W2C3 (Imm2)

W2C3 was modelled from W2B3 (Imm2) by replacing B by C.

Method
Structure relaxed by r2SCAN in the program VASP. Also run on that structure: RPA@r2SCAN (VASP). Relaxed separately: PBEsol (GPAW) and the machine-learned potential PET-MAD-S 1.6.

Computing times, on virtual CPUs of a shared Intel Xeon server
Method | k-points | One run
r2SCAN (VASP) | 12×12×12 | not given
PBEsol (GPAW) | 12×12×12 | 4.8 min on 4 CPUs
revTPSS (VASP) | 12×12×12 | not given
RPA@r2SCAN (VASP) | n/a | not given
PET-MAD-S 1.6 | n/a | under 1 s on 1 CPU
One run is the wall time to compute the 5-atom cell from scratch, at fixed geometry with those k-points, plus any analysis of its bands, orbitals and charges, which differs between methods. The RPA's time for a cell covers about twenty starts of its program, on the primitive cell and several k-meshes, which count as one run.

The cell's proportions changed by 28% as it relaxed. The formation energy's elemental references include diamond-cubic C. The RPA's numerical error is about 5 meV per atom in a crystal with a clear gap and 15 in one without, or at times three times that, so it doesn't resolve smaller differences. The density of states is a broadened average over interpolated bands, and can be 20% or more from the value at the Fermi level itself.

Structure
data_W2C3
_symmetry_space_group_name_H-M 'Imm2'
_symmetry_Int_Tables_number 44
_cell_length_a 2.892
_cell_length_b 2.927
_cell_length_c 13.564
_cell_angle_alpha 90
_cell_angle_beta 90
_cell_angle_gamma 90
loop_
_atom_site_label
_atom_site_fract_x
_atom_site_fract_y
_atom_site_fract_z
C1 0 0 0.5223
C2 0 0 0.4071
C3 0 0.5 0.2414
W1 0 0 0.9781
W2 0.5 0 0.2899

Properties
Method | Formation energy (eV/atom) | Volume per atom (Å³) | Density of states within 0.4 eV of E_F (states/eV per atom)
r2SCAN | 0.728 | 11.48 | 0.34
PBEsol | 0.712 | 10.61 | 0.34
RPA@r2SCAN | 0.781 | n/a | n/a
PET-MAD-S 1.6 | 0.729 | 11.76 | n/a

It has no band gap in r2SCAN, and the states at the Fermi level are mainly W d and C p.

Stability
At 0 K, PET-MAD-S 1.6 finds it unstable against strain. In r2SCAN it is unstable against its elements.